Relaxed structures: RhPb2

Films of RhPb2 with (101) faces were cut to different thicknesses. Each has the bulk's composition, and bare surfaces. The in-plane lattice was held at the bulk's, and all atoms relaxed.

The (101) surface of RhPb2 (I4/mcm), 4.4 Å film, relaxed in PBEsol (GPAW):
6
Lattice="5.5457 -0.0016 0 -1.5307 5.3303 0 0 0 15.9386" pbc="T T F"
Pb 1.896 4.399 6.439
Pb -0.552 1.98 7.115
Rh -0.95 4.792 7.084
Pb 2.08 1.045 8.824
Rh 0.947 3.563 8.855
Pb 3.647 3.955 9.5

The (101) surface of RhPb2 (I4/mcm), 6.6 Å film, relaxed in PBEsol (GPAW):
9
Lattice="5.5457 -0.0016 0 -1.5307 5.3303 0 0 0 18.133" pbc="T T F"
Pb 1.899 4.207 6.562
Pb 4.922 1.968 7.028
Rh -0.966 4.742 7.166
Pb 2.189 1.17 8.514
Rh 0.707 3.527 9.066
Pb 3.578 4.299 9.619
Rh 2.336 2.254 10.967
Pb -0.423 1.818 11.105
Pb 1.032 4.86 11.571

The (101) surface of RhPb2 (I4/mcm), 8.8 Å film, relaxed in PBEsol (GPAW):
12
Lattice="5.5457 -0.0016 0 -1.5307 5.3303 0 0 0 20.3274" pbc="T T F"
Pb 1.918 4.328 6.562
Pb -0.527 2.066 7.001
Rh -0.871 4.831 7.134
Pb 2.253 1.23 8.605
Rh 0.757 3.613 9.138
Pb 3.523 4.325 9.509
Pb -0.467 1.726 10.818
Rh 2.3 2.438 11.189
Pb 0.803 4.821 11.722
Rh 3.927 1.22 13.193
Pb 3.583 3.985 13.326
Pb 1.138 1.723 13.766

The (101) surface of RhPb2 (I4/mcm), 11.0 Å film, relaxed in PBEsol (GPAW):
15
Lattice="5.5457 -0.0016 0 -1.5307 5.3303 0 0 0 22.5219" pbc="T T F"
Pb 1.872 4.331 6.552
Pb -0.565 2.007 6.99
Rh -0.919 4.764 7.123
Pb 2.209 1.195 8.594
Rh 0.718 3.54 9.14
Pb 3.467 4.251 9.482
Pb 5.048 1.67 10.877
Rh 2.24 2.38 11.261
Pb 0.784 4.883 11.645
Pb 3.701 4.075 13.04
Rh 3.776 1.236 13.382
Pb 1.11 2.023 13.928
Rh 5.404 0 15.399
Pb 1.125 4.91 15.532
Pb 4.218 2.564 15.969
